Computed properties of TaNb3P4 (C2)

The starting structure is that of NbP (I4_1md), with 1/4 of the Nb replaced by Ta in one ordered arrangement.

How was it computed?
Quantum ESPRESSO relaxed the cell in PBEsol, with PseudoDojo 0.4.1 norm-conserving PBEsol pseudopotentials, cutoffs of 80 Ry for the orbitals and 320 Ry for the density, and Gaussian smearing of 0.02 eV. A copy was also relaxed with the machine-learned potential MACE-MPA-0.

Computing times, on virtual CPUs of a shared server
Method | k-points | One run
PBEsol (Quantum ESPRESSO) | 5×5×5 | 2.6 min on 8 CPUs
r2SCAN (VASP) | 5×5×5 | not given
MACE-MPA-0 | n/a | under 1 s on 1 CPU
One run is the wall time to compute the 8-atom cell from scratch, at fixed geometry with those k-points, plus any analysis of its bands, orbitals and charges, which differs between methods.

The formation energy's elemental references include orthorhombic P.

Where are the atoms?
data_TaNb3P4
_symmetry_space_group_name_H-M 'C2'
_symmetry_Int_Tables_number 5
_cell_length_a 4.689
_cell_length_b 11.3
_cell_length_c 4.689
_cell_angle_alpha 90
_cell_angle_beta 90.18
_cell_angle_gamma 90
loop_
_atom_site_label
_atom_site_fract_x
_atom_site_fract_y
_atom_site_fract_z
P1 0 0.9175 0
P2 0.251 0.1673 0.2499
P3 0 0.4175 0.5
Nb1 0.2491 0.2499 0.7501
Nb2 0 0.0003 0.5
Ta1 0 0.4998 0

Ta has 6 P at 2.52 Å; Nb has 6 P at 2.51 to 2.52 Å.

What does the calculation predict?
Formation energy (eV/atom): PBEsol gives −1.092, MACE-MPA-0 gives −0.949
Volume per atom (Å³): PBEsol gives 15.53, MACE-MPA-0 gives 15.51
Bulk modulus (GPa): MACE-MPA-0 gives 207

It has no band gap in PBEsol.

What is known of its stability?
At 0 K, MACE-MPA-0 finds no imaginary vibration in a supercell of 64 atoms.